Relaxed structures: GaO

Films of GaO with (110) faces were cut to different thicknesses. Each has the bulk's composition, and bare surfaces. The in-plane lattice was held at the bulk's, and all atoms relaxed.

GaO (Imm2), relaxed in r2SCAN:
{"group": "Imm2", "cell": {"a": 3.082, "b": 8.151, "c": 4.87}, "sites": [["Ga", "4d", 0, 0.1488, 0.9989], ["O", "4d", 0, 0.2507, 0.3491]]}

The (110) surface of GaO (Imm2), 5.8 Å film, relaxed in r2SCAN:
8
Lattice="4.8701 0 0 -2.435 4.3571 0 0 0 17.9061" pbc="T T F"
Ga 0.022 1.67 6.585
O 3.11 1.86 6.756
O 0.733 1.409 8.292
Ga 2.485 2.138 8.483
Ga 0.05 0.027 9.423
O 3.168 0.756 9.614
O 0.675 0.304 11.15
Ga 2.457 0.495 11.321

The (110) surface of GaO (Imm2), 5.8 Å film, relaxed in PBEsol:
8
Lattice="4.8937 0 0 -2.4468 4.347 0 0 0 17.9061" pbc="T T F"
Ga 0.022 1.697 6.599
O 3.117 1.883 6.727
O 0.737 1.422 8.311
Ga 2.505 2.135 8.47
Ga 0.058 0.025 9.436
O 3.184 0.738 9.595
O 0.67 0.277 11.179
Ga 2.469 0.462 11.307

The (110) surface of GaO (Imm2), 8.6 Å film, relaxed in r2SCAN:
12
Lattice="4.8701 0 0 -2.435 4.3571 0 0 0 20.7891" pbc="T T F"
Ga 0.034 1.781 6.622
O 3.102 1.862 6.734
O 0.737 1.399 8.3
Ga 2.492 2.141 8.481
Ga -0.004 0.031 9.394
O 3.164 0.813 9.666
O 0.729 0.256 11.124
Ga 2.431 1.038 11.395
Ga 2.492 3.285 12.308
O 0.737 4.027 12.489
O -1.768 3.564 14.055
Ga 0.034 3.644 14.167

The (110) surface of GaO (Imm2), 8.6 Å film, relaxed in PBEsol:
12
Lattice="4.8937 0 0 -2.4468 4.347 0 0 0 20.7891" pbc="T T F"
Ga 0.03 1.816 6.632
O 3.109 1.892 6.712
O 0.744 1.404 8.305
Ga 2.509 2.137 8.474
Ga 0.003 0.029 9.402
O 3.178 0.796 9.653
O 0.731 0.27 11.136
Ga 2.449 1.037 11.388
Ga 2.509 3.276 12.315
O 0.744 4.009 12.484
O -1.784 3.521 14.077
Ga 0.03 3.597 14.157

The (110) surface of GaO (Imm2), 11.5 Å film, relaxed in r2SCAN:
16
Lattice="4.8701 0 0 -2.435 4.3571 0 0 0 23.6721" pbc="T T F"
Ga 0.037 1.779 6.621
O 3.105 1.854 6.736
O 0.74 1.401 8.299
Ga 2.495 2.14 8.483
Ga -0.002 0.032 9.39
O 3.166 0.812 9.67
O 0.727 0.251 11.12
Ga 2.433 1.033 11.399
Ga 2.433 3.297 12.273
O 0.727 4.078 12.552
O -1.704 3.517 14.002
Ga -0.002 4.298 14.283
Ga 2.495 2.19 15.19
O 0.74 2.929 15.373
O 3.105 2.476 16.936
Ga 0.037 2.55 17.051

The (110) surface of GaO (Imm2), 11.5 Å film, relaxed in PBEsol:
16
Lattice="4.8937 0 0 -2.4468 4.347 0 0 0 23.6721" pbc="T T F"
Ga 0.032 1.816 6.628
O 3.111 1.887 6.715
O 0.744 1.41 8.303
Ga 2.51 2.14 8.475
Ga 0.003 0.035 9.395
O 3.18 0.803 9.661
O 0.73 0.268 11.13
Ga 2.453 1.029 11.396
Ga 2.453 3.29 12.276
O 0.73 4.051 12.543
O -1.714 3.517 14.012
Ga 0.003 4.285 14.278
Ga 2.51 2.18 15.197
O 0.744 2.91 15.369
O 3.111 2.433 16.957
Ga 0.032 2.504 17.044
